Relaxed structures: Nb2CrPt9

One point defect at a time was put into Nb2CrPt9: Cr-on-Pt antisite (site 2 of 4); Pt vacancy (site 3 of 4). The perfect cell has 24 atoms. Its lattice was held, and the atoms relaxed.

Nb2CrPt9 (P4/mmm), spin-polarized, relaxed in r2SCAN:
{"group": "P4/mmm", "cell": {"a": 3.962, "c": 11.835}, "sites": [["Cr", "1a", 0, 0, 0], ["Nb", "2g", 0, 0, 0.3257], ["Pt", "1c", 0.5, 0.5, 0], ["Pt", "2e", 0, 0.5, 0.5], ["Pt", "2h", 0.5, 0.5, 0.3355], ["Pt", "4i", 0, 0.5, 0.1699]]}

Nb2CrPt9 (P4/mmm), spin-polarized, relaxed in PBEsol:
{"group": "P4/mmm", "cell": {"a": 3.936, "c": 11.752}, "sites": [["Cr", "1a", 0, 0, 0], ["Nb", "2g", 0, 0, 0.3263], ["Pt", "1c", 0.5, 0.5, 0], ["Pt", "2e", 0, 0.5, 0.5], ["Pt", "2h", 0.5, 0.5, 0.3345], ["Pt", "4i", 0, 0.5, 0.1682]]}

A neutral Cr-on-Pt antisite (site 2 of 4) in Nb2CrPt9 (P4/mmm), 24-atom cell, spin-polarized, relaxed in r2SCAN:
{"group": "Fmmm", "cell": {"a": 7.924, "b": 7.924, "c": 23.671}, "sites": [["Cr", "4a", 0, 0, 0], ["Cr", "8d", 0.25, 0, 0.25], ["Nb", "16n", 0.2466, 0, 0.4127], ["Pt", "4b", 0, 0, 0.5], ["Pt", "8c", 0, 0.25, 0.25], ["Pt", "8e", 0.25, 0.25, 0], ["Pt", "8i", 0, 0, 0.1653], ["Pt", "8i", 0, 0, 0.3352], ["Pt", "16j", 0.25, 0.25, 0.1653], ["Pt", "16m", 0, 0.2428, 0.0817]]}

A neutral Cr-on-Pt antisite (site 2 of 4) in Nb2CrPt9 (P4/mmm), 24-atom cell, spin-polarized, relaxed in PBEsol:
{"group": "Fmmm", "cell": {"a": 7.872, "b": 7.872, "c": 23.504}, "sites": [["Cr", "4a", 0, 0, 0], ["Cr", "8d", 0.25, 0, 0.25], ["Nb", "16n", 0.2462, 0, 0.0847], ["Pt", "4b", 0, 0, 0.5], ["Pt", "8c", 0, 0.25, 0.25], ["Pt", "8e", 0.25, 0.25, 0], ["Pt", "8i", 0, 0, 0.1661], ["Pt", "8i", 0, 0, 0.3348], ["Pt", "16j", 0.25, 0.25, 0.1657], ["Pt", "16m", 0, 0.2444, 0.0818]]}

A neutral Pt vacancy (site 3 of 4) in Nb2CrPt9 (P4/mmm), 24-atom cell, spin-polarized, relaxed in r2SCAN:
{"group": "I4mm", "cell": {"a": 5.603, "c": 23.671}, "sites": [["Cr", "4b", 0, 0.5, 0.0009], ["Nb", "4b", 0, 0.5, 0.1635], ["Nb", "4b", 0, 0.5, 0.3358], ["Pt", "2a", 0, 0, 0.0014], ["Pt", "2a", 0, 0, 0.3303], ["Pt", "2a", 0, 0, 0.5], ["Pt", "2a", 0, 0, 0.6674], ["Pt", "2a", 0, 0, 0.8332], ["Pt", "8c", 0.2455, 0.2455, 0.0875], ["Pt", "8c", 0.2482, 0.2482, 0.2478], ["Pt", "8c", 0.2498, 0.2498, 0.4147]]}

A neutral Pt vacancy (site 3 of 4) in Nb2CrPt9 (P4/mmm), 24-atom cell, spin-polarized, relaxed in PBEsol:
{"group": "I4mm", "cell": {"a": 5.567, "c": 23.504}, "sites": [["Cr", "4b", 0, 0.5, 0.0008], ["Nb", "4b", 0, 0.5, 0.1636], ["Nb", "4b", 0, 0.5, 0.3356], ["Pt", "2a", 0, 0, 0.0013], ["Pt", "2a", 0, 0, 0.3309], ["Pt", "2a", 0, 0, 0.5001], ["Pt", "2a", 0, 0, 0.667], ["Pt", "2a", 0, 0, 0.8335], ["Pt", "8c", 0.2459, 0.2459, 0.0865], ["Pt", "8c", 0.2483, 0.2483, 0.2479], ["Pt", "8c", 0.2498, 0.2498, 0.4156]]}
